Relaxed structures: Ag2CuIn4

Films of Ag2CuIn4 with (001) faces were cut to different thicknesses. Each has the bulk's composition, and bare surfaces. Indices refer to the conventional cell of the ordered crystal (C2/m). The in-plane lattice was held at the bulk's, and all atoms relaxed.

The (001) surface of Ag2CuIn4 (C2/m), 5.4 Å film, relaxed in r2SCAN:
7
Lattice="6.6114 0.005 0 -1.441 4.1154 0 0 0 16.5605" pbc="T T F"
Ag 3.845 1.346 6.687
In 1.344 2.781 6.707
In 4.81 3.994 6.908
Cu 1.805 0.632 8.28
In 3.97 1.39 9.652
In 0.825 2.599 9.853
Ag 4.935 4.038 9.873

The (001) surface of Ag2CuIn4 (C2/m), 5.4 Å film, relaxed in PBEsol:
7
Lattice="6.5488 -0.0005 0 -1.4308 4.0862 0 0 0 16.5605" pbc="T T F"
Ag 3.792 1.328 6.689
In 1.321 2.756 6.707
In 4.738 3.952 6.935
Cu 1.787 0.626 8.28
In 3.955 1.385 9.625
In 0.822 2.581 9.853
Ag 4.9 4.009 9.871

The (001) surface of Ag2CuIn4 (C2/m), 10.8 Å film, relaxed in r2SCAN:
14
Lattice="6.6114 0.005 0 -1.441 4.1154 0 0 0 21.9452" pbc="T T F"
Ag 3.787 1.326 6.633
In 1.225 2.739 6.749
In 4.716 3.961 7.044
Cu 1.772 0.62 8.285
In 4.013 1.405 9.488
In 0.969 2.649 9.881
Ag 4.991 4.058 9.989
Ag 5.594 1.959 11.956
In 3.004 3.362 12.064
In 1.401 0.491 12.457
Cu 3.642 1.275 13.66
In 5.869 2.055 14.901
In 2.748 3.272 15.196
Ag 1.627 0.57 15.312

The (001) surface of Ag2CuIn4 (C2/m), 10.8 Å film, relaxed in PBEsol:
14
Lattice="6.5488 -0.0005 0 -1.4308 4.0862 0 0 0 21.9452" pbc="T T F"
Ag 3.718 1.302 6.661
In 1.192 2.711 6.767
In 4.623 3.913 7.097
Cu 1.735 0.608 8.299
In 3.967 1.389 9.501
In 0.947 2.625 9.885
Ag 4.936 4.022 10.005
Ag 5.544 1.941 11.94
In 2.983 3.338 12.06
In 1.394 0.488 12.444
Cu 3.626 1.27 13.646
In -0.693 2.051 14.848
In 2.738 3.252 15.178
Ag 1.644 0.576 15.284

The (001) surface of Ag2CuIn4 (C2/m), 16.2 Å film, relaxed in r2SCAN:
21
Lattice="6.6114 0.005 0 -1.441 4.1154 0 0 0 27.3298" pbc="T T F"
Ag 3.755 1.315 6.598
In 1.199 2.73 6.701
In 4.682 3.95 7.028
Cu 1.74 0.609 8.262
In 3.998 1.4 9.441
In 0.964 2.648 9.877
Ag 4.99 4.057 9.996
Ag 5.549 1.943 11.901
In 2.952 3.344 12.059
In 1.342 0.47 12.544
Cu 3.609 1.264 13.665
In 5.877 2.058 14.786
In 2.825 3.299 15.27
Ag 1.67 0.585 15.428
Ag 0.788 2.586 17.334
In 4.813 3.995 17.453
In 3.221 1.128 17.889
Cu 5.479 1.919 19.068
In 1.095 2.694 20.301
In 4.578 3.913 20.628
Ag 3.464 1.213 20.732

The (001) surface of Ag2CuIn4 (C2/m), 16.2 Å film, relaxed in PBEsol:
21
Lattice="6.5488 -0.0005 0 -1.4308 4.0862 0 0 0 27.3298" pbc="T T F"
Ag 3.692 1.293 6.647
In 1.179 2.706 6.743
In 4.597 3.903 7.101
Cu 1.708 0.598 8.298
In 3.954 1.385 9.473
In 0.935 2.621 9.905
Ag 4.933 4.021 10.032
Ag 5.487 1.921 11.915
In 2.924 3.317 12.069
In 1.321 0.462 12.55
Cu 3.574 1.252 13.665
In 5.828 2.041 14.78
In 2.794 3.272 15.261
Ag 1.661 0.582 15.415
Ag 0.784 2.568 17.298
In 4.783 3.968 17.425
In 3.194 1.118 17.857
Cu 5.441 1.905 19.032
In 1.12 2.686 20.229
In 4.539 3.883 20.587
Ag 3.456 1.21 20.683
